Relaxed structures: InAlO3

One point defect at a time was put into InAlO3: Al vacancy; In-on-Al antisite; H interstitial. The perfect cell has 40 atoms. Its lattice was held, and the atoms relaxed.

A neutral Al vacancy in InAlO3 (R3c), 40-atom cell, spin-polarized, relaxed in PBE (VASP):
{"group": "R3", "cell": {"a": 10.398, "c": 13.516}, "sites": [["Al", "3a", 0, 0, 0.3529], ["Al", "9b", 0.1662, 0.8317, 0.1831], ["Al", "9b", 0.1672, 0.8286, 0.6858], ["In", "3a", 0, 0, 0.1326], ["In", "3a", 0, 0, 0.6524], ["In", "9b", 0.1666, 0.3361, 0.9625], ["In", "9b", 0.1681, 0.3379, 0.4647], ["O", "9b", 0.0023, 0.8058, 0.5911], ["O", "9b", 0.003, 0.3066, 0.5848], ["O", "9b", 0.0061, 0.6997, 0.0933], ["O", "9b", 0.0081, 0.1978, 0.0864], ["O", "9b", 0.0301, 0.8684, 0.2564], ["O", "9b", 0.0301, 0.1774, 0.7482], ["O", "9b", 0.1726, 0.0329, 0.4219], ["O", "9b", 0.1762, 0.7038, 0.5919]]}

A neutral In-on-Al antisite in InAlO3 (R3c), 40-atom cell, relaxed in PBE (VASP):
{"group": "R3", "cell": {"a": 10.398, "c": 13.516}, "sites": [["Al", "3a", 0, 0, 0.3506], ["Al", "9b", 0.0009, 0.5006, 0.8515], ["Al", "9b", 0.1658, 0.8322, 0.6847], ["In", "3a", 0, 0, 0.1314], ["In", "3a", 0, 0, 0.6284], ["In", "3a", 0, 0, 0.8543], ["In", "9b", 0.0068, 0.5042, 0.1307], ["In", "9b", 0.1689, 0.3395, 0.9658], ["O", "9b", 0.0018, 0.8056, 0.5896], ["O", "9b", 0.0039, 0.6991, 0.0928], ["O", "9b", 0.0061, 0.3085, 0.5857], ["O", "9b", 0.0068, 0.1991, 0.0879], ["O", "9b", 0.0224, 0.1683, 0.7486], ["O", "9b", 0.0316, 0.8701, 0.2575], ["O", "9b", 0.1712, 0.0362, 0.4229], ["O", "9b", 0.1774, 0.701, 0.594]]}
